Relaxed structures: Li5ReO6

In Li5ReO6, one Li atom in 20 (site 1 of 3) was replaced by Ni, Cd or Pb. All runs used one cell of 48 atoms, in which the atoms and the lattice relaxed.

Li5ReO6 (C2/m), relaxed in r2SCAN:
{"group": "C2/m", "cell": {"a": 5.03, "b": 8.676, "c": 4.997, "beta": 110.03}, "sites": [["Li", "2a", 0, 0, 0], ["Li", "4g", 0, 0.3234, 0], ["Li", "4h", 0, 0.1663, 0.5], ["O", "4i", 0.2283, 0.5, 0.2735], ["O", "8j", 0.2304, 0.3468, 0.734], ["Re", "2d", 0, 0.5, 0.5]]}

Li5ReO6 (C2/m), relaxed in r2SCAN+rVV10:
{"group": "C2/m", "cell": {"a": 5.005, "b": 8.641, "c": 4.973, "beta": 109.92}, "sites": [["Li", "2a", 0, 0, 0], ["Li", "4g", 0, 0.3226, 0], ["Li", "4h", 0, 0.1663, 0.5], ["O", "4i", 0.2292, 0.5, 0.272], ["O", "8j", 0.2312, 0.3462, 0.7345], ["Re", "2d", 0, 0.5, 0.5]]}

Li5ReO6 (C2/m), relaxed in HSE06:
{"group": "C2/m", "cell": {"a": 5.04, "b": 8.678, "c": 5.005, "beta": 110.23}, "sites": [["Li", "2a", 0, 0, 0], ["Li", "4g", 0, 0.3244, 0], ["Li", "4h", 0, 0.1663, 0.5], ["O", "4i", 0.2263, 0.5, 0.2764], ["O", "8j", 0.2286, 0.348, 0.7331], ["Re", "2d", 0, 0.5, 0.5]]}

Li5ReO6 (C2/m), relaxed in HSE12s:
{"group": "C2/m", "cell": {"a": 5.013, "b": 8.633, "c": 4.978, "beta": 110.22}, "sites": [["Li", "2a", 0, 0, 0], ["Li", "4g", 0, 0.3236, 0], ["Li", "4h", 0, 0.1663, 0.5], ["O", "4i", 0.2261, 0.5, 0.2768], ["O", "8j", 0.2284, 0.3481, 0.7329], ["Re", "2d", 0, 0.5, 0.5]]}

Ni substituting for Li (site 1 of 3) in Li5ReO6 (C2/m), 1 in 20, spin-polarized, relaxed in r2SCAN:
{"group": "C2/m", "cell": {"a": 12.49, "b": 8.743, "c": 9.573, "beta": 128.15}, "sites": [["Li", "2d", 0, 0.5, 0.5], ["Li", "4g", 0, 0.3245, 0], ["Li", "4h", 0, 0.1803, 0.5], ["Li", "4i", 0.2451, 0, 0.7505], ["Li", "8j", 0.1232, 0.1686, 0.8733], ["Li", "8j", 0.1243, 0.3318, 0.3722], ["Li", "8j", 0.2496, 0.179, 0.2523], ["Ni", "2a", 0, 0, 0], ["O", "4i", 0.0448, 0.5, 0.1816], ["O", "4i", 0.047, 0, 0.6831], ["O", "4i", 0.1972, 0, 0.0651], ["O", "4i", 0.2029, 0.5, 0.5652], ["O", "8j", 0.0676, 0.1536, 0.1992], ["O", "8j", 0.0705, 0.3482, 0.7029], ["O", "8j", 0.1821, 0.1553, 0.5521], ["O", "8j", 0.1833, 0.3482, 0.0475], ["Re", "4i", 0.1265, 0.5, 0.8753], ["Re", "4i", 0.1277, 0, 0.3836]]}

Ni substituting for Li (site 1 of 3) in Li5ReO6 (C2/m), 1 in 20, spin-polarized, relaxed in PBEsol:
{"group": "C2/m", "cell": {"a": 12.467, "b": 8.727, "c": 9.568, "beta": 128.12}, "sites": [["Li", "2d", 0, 0.5, 0.5], ["Li", "4g", 0, 0.3255, 0], ["Li", "4h", 0, 0.1796, 0.5], ["Li", "4i", 0.2466, 0, 0.7511], ["Li", "8j", 0.1234, 0.1686, 0.8733], ["Li", "8j", 0.124, 0.333, 0.3731], ["Li", "8j", 0.2497, 0.1787, 0.252], ["Ni", "2a", 0, 0, 0], ["O", "4i", 0.0455, 0.5, 0.1817], ["O", "4i", 0.0476, 0, 0.6826], ["O", "4i", 0.1964, 0, 0.0648], ["O", "4i", 0.2019, 0.5, 0.5651], ["O", "8j", 0.0677, 0.1526, 0.1996], ["O", "8j", 0.0703, 0.3475, 0.7026], ["O", "8j", 0.1825, 0.1553, 0.552], ["O", "8j", 0.1833, 0.3475, 0.048], ["Re", "4i", 0.1271, 0.5, 0.8756], ["Re", "4i", 0.1275, 0, 0.3827]]}

Ni substituting for Li (site 1 of 3) in Li5ReO6 (C2/m), 1 in 20, spin-polarized, relaxed in r2SCAN+rVV10:
{"group": "C2/m", "cell": {"a": 12.428, "b": 8.706, "c": 9.535, "beta": 128.13}, "sites": [["Li", "2d", 0, 0.5, 0.5], ["Li", "4g", 0, 0.3238, 0], ["Li", "4h", 0, 0.1808, 0.5], ["Li", "4i", 0.2459, 0, 0.7508], ["Li", "8j", 0.1233, 0.1686, 0.873], ["Li", "8j", 0.1243, 0.3318, 0.3725], ["Li", "8j", 0.2496, 0.1795, 0.2522], ["Ni", "2a", 0, 0, 0], ["O", "4i", 0.0458, 0.5, 0.1817], ["O", "4i", 0.0477, 0, 0.6832], ["O", "4i", 0.1967, 0, 0.065], ["O", "4i", 0.2022, 0.5, 0.5653], ["O", "8j", 0.0674, 0.1543, 0.199], ["O", "8j", 0.0701, 0.3477, 0.7023], ["O", "8j", 0.1824, 0.1559, 0.5527], ["O", "8j", 0.1834, 0.3475, 0.048], ["Re", "4i", 0.1263, 0.5, 0.8753], ["Re", "4i", 0.1278, 0, 0.3836]]}

Ni substituting for Li (site 1 of 3) in Li5ReO6 (C2/m), 1 in 20, spin-polarized, relaxed in HSE06:
{"group": "C2/m", "cell": {"a": 12.52, "b": 8.755, "c": 9.574, "beta": 128.16}, "sites": [["Li", "2d", 0, 0.5, 0.5], ["Li", "4g", 0, 0.325, 0], ["Li", "4h", 0, 0.1799, 0.5], ["Li", "4i", 0.2431, 0, 0.75], ["Li", "8j", 0.123, 0.1688, 0.8738], ["Li", "8j", 0.1246, 0.3311, 0.3717], ["Li", "8j", 0.2494, 0.1781, 0.2526], ["Ni", "2a", 0, 0, 0], ["O", "4i", 0.0431, 0.5, 0.1813], ["O", "4i", 0.0454, 0, 0.6834], ["O", "4i", 0.1994, 0, 0.0659], ["O", "4i", 0.2051, 0.5, 0.5658], ["O", "8j", 0.068, 0.153, 0.1999], ["O", "8j", 0.0711, 0.3496, 0.7039], ["O", "8j", 0.1813, 0.1542, 0.5514], ["O", "8j", 0.1828, 0.3497, 0.0461], ["Re", "4i", 0.1262, 0.5, 0.875], ["Re", "4i", 0.1277, 0, 0.3837]]}

Ni substituting for Li (site 1 of 3) in Li5ReO6 (C2/m), 1 in 20, spin-polarized, relaxed in HSE12s:
{"group": "C2/m", "cell": {"a": 12.455, "b": 8.714, "c": 9.527, "beta": 128.16}, "sites": [["Li", "2d", 0, 0.5, 0.5], ["Li", "4g", 0, 0.325, 0], ["Li", "4h", 0, 0.1811, 0.5], ["Li", "4i", 0.2428, 0, 0.7502], ["Li", "8j", 0.123, 0.169, 0.8735], ["Li", "8j", 0.1244, 0.3309, 0.3712], ["Li", "8j", 0.2495, 0.179, 0.253], ["Ni", "2a", 0, 0, 0], ["O", "4i", 0.0429, 0.5, 0.1813], ["O", "4i", 0.0452, 0, 0.6835], ["O", "4i", 0.1998, 0, 0.0659], ["O", "4i", 0.2054, 0.5, 0.5657], ["O", "8j", 0.0681, 0.1531, 0.2002], ["O", "8j", 0.0712, 0.3498, 0.7041], ["O", "8j", 0.1812, 0.1541, 0.5515], ["O", "8j", 0.1827, 0.3499, 0.0458], ["Re", "4i", 0.1262, 0.5, 0.8749], ["Re", "4i", 0.1278, 0, 0.3842]]}

Cd substituting for Li (site 1 of 3) in Li5ReO6 (C2/m), 1 in 20, spin-polarized, relaxed in r2SCAN:
{"group": "C2/m", "cell": {"a": 12.714, "b": 8.77, "c": 9.718, "beta": 128.06}, "sites": [["Cd", "2a", 0, 0, 0], ["Li", "2d", 0, 0.5, 0.5], ["Li", "4g", 0, 0.3336, 0], ["Li", "4h", 0, 0.1793, 0.5], ["Li", "4i", 0.2492, 0.5, 0.2431], ["Li", "8j", 0.124, 0.1701, 0.8691], ["Li", "8j", 0.1247, 0.3329, 0.374], ["Li", "8j", 0.2479, 0.3211, 0.7409], ["O", "4i", 0.0442, 0, 0.6811], ["O", "4i", 0.0459, 0.5, 0.1822], ["O", "4i", 0.205, 0.5, 0.5626], ["O", "4i", 0.2062, 0, 0.0664], ["O", "8j", 0.069, 0.3496, 0.7016], ["O", "8j", 0.0747, 0.1602, 0.2184], ["O", "8j", 0.1782, 0.3478, 0.0422], ["O", "8j", 0.1827, 0.1538, 0.5585], ["Re", "4i", 0.1223, 0.5, 0.8721], ["Re", "4i", 0.13, 0, 0.3928]]}

Cd substituting for Li (site 1 of 3) in Li5ReO6 (C2/m), 1 in 20, spin-polarized, relaxed in PBEsol:
{"group": "C2/m", "cell": {"a": 12.705, "b": 8.757, "c": 9.706, "beta": 128.05}, "sites": [["Cd", "2a", 0, 0, 0], ["Li", "2d", 0, 0.5, 0.5], ["Li", "4g", 0, 0.3336, 0], ["Li", "4h", 0, 0.1792, 0.5], ["Li", "4i", 0.2481, 0.5, 0.2422], ["Li", "8j", 0.1243, 0.1699, 0.8694], ["Li", "8j", 0.1243, 0.3335, 0.3741], ["Li", "8j", 0.2481, 0.3218, 0.7424], ["O", "4i", 0.0444, 0, 0.6803], ["O", "4i", 0.0466, 0.5, 0.1822], ["O", "4i", 0.2042, 0.5, 0.5624], ["O", "4i", 0.2057, 0, 0.0663], ["O", "8j", 0.0686, 0.3489, 0.7012], ["O", "8j", 0.0747, 0.1598, 0.2187], ["O", "8j", 0.1784, 0.3471, 0.0431], ["O", "8j", 0.183, 0.1541, 0.5586], ["Re", "4i", 0.1221, 0.5, 0.8723], ["Re", "4i", 0.1302, 0, 0.393]]}

Cd substituting for Li (site 1 of 3) in Li5ReO6 (C2/m), 1 in 20, spin-polarized, relaxed in r2SCAN+rVV10:
{"group": "C2/m", "cell": {"a": 12.654, "b": 8.729, "c": 9.677, "beta": 128.05}, "sites": [["Cd", "2a", 0, 0, 0], ["Li", "2d", 0, 0.5, 0.5], ["Li", "4g", 0, 0.3319, 0], ["Li", "4h", 0, 0.1802, 0.5], ["Li", "4i", 0.2486, 0.5, 0.243], ["Li", "8j", 0.1242, 0.1698, 0.8691], ["Li", "8j", 0.125, 0.3329, 0.3749], ["Li", "8j", 0.2481, 0.3207, 0.7421], ["O", "4i", 0.045, 0, 0.6814], ["O", "4i", 0.0469, 0.5, 0.1824], ["O", "4i", 0.2045, 0.5, 0.5632], ["O", "4i", 0.2059, 0, 0.0664], ["O", "8j", 0.0685, 0.3489, 0.701], ["O", "8j", 0.0743, 0.1612, 0.2179], ["O", "8j", 0.1784, 0.347, 0.0429], ["O", "8j", 0.183, 0.1544, 0.5588], ["Re", "4i", 0.1218, 0.5, 0.872], ["Re", "4i", 0.1299, 0, 0.3926]]}

Cd substituting for Li (site 1 of 3) in Li5ReO6 (C2/m), 1 in 20, spin-polarized, relaxed in HSE06:
{"group": "C2/m", "cell": {"a": 12.723, "b": 8.786, "c": 9.722, "beta": 128.04}, "sites": [["Cd", "2a", 0, 0, 0], ["Li", "2d", 0, 0.5, 0.5], ["Li", "4g", 0, 0.336, 0], ["Li", "4h", 0, 0.1781, 0.5], ["Li", "4i", 0.2494, 0, 0.7565], ["Li", "8j", 0.1232, 0.1709, 0.8688], ["Li", "8j", 0.1245, 0.3327, 0.3726], ["Li", "8j", 0.2475, 0.3217, 0.7384], ["O", "4i", 0.0428, 0, 0.6814], ["O", "4i", 0.044, 0.5, 0.1818], ["O", "4i", 0.2064, 0.5, 0.5625], ["O", "4i", 0.2071, 0, 0.0666], ["O", "8j", 0.0699, 0.351, 0.7029], ["O", "8j", 0.0753, 0.1588, 0.2194], ["O", "8j", 0.1777, 0.3493, 0.0406], ["O", "8j", 0.182, 0.1525, 0.5583], ["Re", "4i", 0.123, 0.5, 0.8722], ["Re", "4i", 0.1301, 0, 0.3932]]}

Cd substituting for Li (site 1 of 3) in Li5ReO6 (C2/m), 1 in 20, spin-polarized, relaxed in HSE12s:
{"group": "C2/m", "cell": {"a": 12.647, "b": 8.745, "c": 9.675, "beta": 128.03}, "sites": [["Cd", "2a", 0, 0, 0], ["Li", "2d", 0, 0.5, 0.5], ["Li", "4g", 0, 0.336, 0], ["Li", "4h", 0, 0.1794, 0.5], ["Li", "4i", 0.2489, 0, 0.7565], ["Li", "8j", 0.1232, 0.171, 0.8686], ["Li", "8j", 0.1244, 0.3326, 0.3723], ["Li", "8j", 0.2475, 0.3209, 0.738], ["O", "4i", 0.0428, 0, 0.6815], ["O", "4i", 0.0438, 0.5, 0.1817], ["O", "4i", 0.2066, 0.5, 0.5625], ["O", "4i", 0.207, 0, 0.0663], ["O", "8j", 0.0701, 0.3512, 0.7031], ["O", "8j", 0.0754, 0.1587, 0.2196], ["O", "8j", 0.1776, 0.3495, 0.0403], ["O", "8j", 0.1819, 0.1523, 0.5582], ["Re", "4i", 0.1231, 0.5, 0.8722], ["Re", "4i", 0.13, 0, 0.3934]]}

Pb substituting for Li (site 1 of 3) in Li5ReO6 (C2/m), 1 in 20, spin-polarized, relaxed in r2SCAN (doubtful):
{"group": "C2/m", "cell": {"a": 12.84, "b": 8.785, "c": 9.9, "beta": 127.9}, "sites": [["Li", "2d", 0, 0.5, 0.5], ["Li", "4g", 0, 0.3441, 0], ["Li", "4h", 0, 0.1734, 0.5], ["Li", "4i", 0.2408, 0.5, 0.2393], ["Li", "8j", 0.1264, 0.333, 0.3777], ["Li", "8j", 0.1283, 0.1711, 0.8662], ["Li", "8j", 0.2422, 0.32, 0.7294], ["O", "4i", 0.041, 0, 0.6782], ["O", "4i", 0.0477, 0.5, 0.1824], ["O", "4i", 0.2044, 0.5, 0.5593], ["O", "4i", 0.209, 0, 0.0605], ["O", "8j", 0.069, 0.3507, 0.7026], ["O", "8j", 0.08, 0.1582, 0.2307], ["O", "8j", 0.1723, 0.3466, 0.0361], ["O", "8j", 0.1851, 0.1526, 0.5666], ["Pb", "2a", 0, 0, 0], ["Re", "4i", 0.1188, 0.5, 0.8697], ["Re", "4i", 0.1324, 0, 0.3999]]}

Pb substituting for Li (site 1 of 3) in Li5ReO6 (C2/m), 1 in 20, spin-polarized, relaxed in PBEsol:
{"group": "C2/m", "cell": {"a": 12.861, "b": 8.756, "c": 9.868, "beta": 127.86}, "sites": [["Li", "2d", 0, 0.5, 0.5], ["Li", "4g", 0, 0.3454, 0], ["Li", "4h", 0, 0.1753, 0.5], ["Li", "4i", 0.2376, 0.5, 0.2358], ["Li", "8j", 0.1246, 0.3352, 0.3767], ["Li", "8j", 0.1297, 0.171, 0.8673], ["Li", "8j", 0.2422, 0.3214, 0.7332], ["O", "4i", 0.0406, 0, 0.6772], ["O", "4i", 0.0488, 0.5, 0.1834], ["O", "4i", 0.2037, 0.5, 0.5589], ["O", "4i", 0.2095, 0, 0.0639], ["O", "8j", 0.0679, 0.3492, 0.7009], ["O", "8j", 0.0809, 0.1576, 0.2328], ["O", "8j", 0.1728, 0.3459, 0.0376], ["O", "8j", 0.1857, 0.1519, 0.5671], ["Pb", "2a", 0, 0, 0], ["Re", "4i", 0.1185, 0.5, 0.8693], ["Re", "4i", 0.133, 0, 0.4009]]}

Pb substituting for Li (site 1 of 3) in Li5ReO6 (C2/m), 1 in 20, spin-polarized, relaxed in r2SCAN+rVV10:
{"group": "C2/m", "cell": {"a": 12.786, "b": 8.736, "c": 9.853, "beta": 127.93}, "sites": [["Li", "2d", 0, 0.5, 0.5], ["Li", "4g", 0, 0.3422, 0], ["Li", "4h", 0, 0.1757, 0.5], ["Li", "4i", 0.2412, 0.5, 0.239], ["Li", "8j", 0.127, 0.3328, 0.3792], ["Li", "8j", 0.1283, 0.1706, 0.8664], ["Li", "8j", 0.243, 0.3195, 0.7325], ["O", "4i", 0.042, 0, 0.6787], ["O", "4i", 0.0487, 0.5, 0.1827], ["O", "4i", 0.2045, 0.5, 0.5605], ["O", "4i", 0.2091, 0, 0.0614], ["O", "8j", 0.0681, 0.3499, 0.7015], ["O", "8j", 0.079, 0.1591, 0.2295], ["O", "8j", 0.1728, 0.3458, 0.0371], ["O", "8j", 0.1854, 0.1534, 0.5669], ["Pb", "2a", 0, 0, 0], ["Re", "4i", 0.118, 0.5, 0.8692], ["Re", "4i", 0.1321, 0, 0.3997]]}

Pb substituting for Li (site 1 of 3) in Li5ReO6 (C2/m), 1 in 20, spin-polarized, relaxed in HSE06:
{"group": "C2/m", "cell": {"a": 12.799, "b": 8.82, "c": 9.903, "beta": 127.91}, "sites": [["Li", "2d", 0, 0.5, 0.5], ["Li", "4g", 0, 0.3453, 0], ["Li", "4h", 0, 0.1697, 0.5], ["Li", "4i", 0.2436, 0.5, 0.2422], ["Li", "8j", 0.1273, 0.3316, 0.3769], ["Li", "8j", 0.1278, 0.1721, 0.8665], ["Li", "8j", 0.2411, 0.3197, 0.7246], ["O", "4i", 0.0402, 0, 0.6789], ["O", "4i", 0.0459, 0.5, 0.1817], ["O", "4i", 0.2053, 0.5, 0.5594], ["O", "4i", 0.2083, 0, 0.0588], ["O", "8j", 0.0705, 0.3527, 0.7049], ["O", "8j", 0.0792, 0.1566, 0.2276], ["O", "8j", 0.1721, 0.3487, 0.0345], ["O", "8j", 0.1844, 0.1519, 0.5657], ["Pb", "2a", 0, 0, 0], ["Re", "4i", 0.1197, 0.5, 0.8702], ["Re", "4i", 0.1321, 0, 0.3988]]}

Pb substituting for Li (site 1 of 3) in Li5ReO6 (C2/m), 1 in 20, spin-polarized, relaxed in HSE12s:
{"group": "C2/m", "cell": {"a": 12.706, "b": 8.784, "c": 9.837, "beta": 127.95}, "sites": [["Li", "2d", 0, 0.5, 0.5], ["Li", "4g", 0, 0.3438, 0], ["Li", "4h", 0, 0.172, 0.5], ["Li", "4i", 0.2463, 0.5, 0.2433], ["Li", "8j", 0.1277, 0.1721, 0.8669], ["Li", "8j", 0.1278, 0.3308, 0.3769], ["Li", "8j", 0.2416, 0.3186, 0.7258], ["O", "4i", 0.0409, 0, 0.6801], ["O", "4i", 0.0455, 0.5, 0.1814], ["O", "4i", 0.2062, 0.5, 0.5607], ["O", "4i", 0.2074, 0, 0.059], ["O", "8j", 0.0707, 0.3529, 0.7049], ["O", "8j", 0.0775, 0.1567, 0.2238], ["O", "8j", 0.173, 0.3492, 0.0348], ["O", "8j", 0.1842, 0.1524, 0.5651], ["Pb", "2a", 0, 0, 0], ["Re", "4i", 0.1197, 0.5, 0.8701], ["Re", "4i", 0.1317, 0, 0.3983]]}
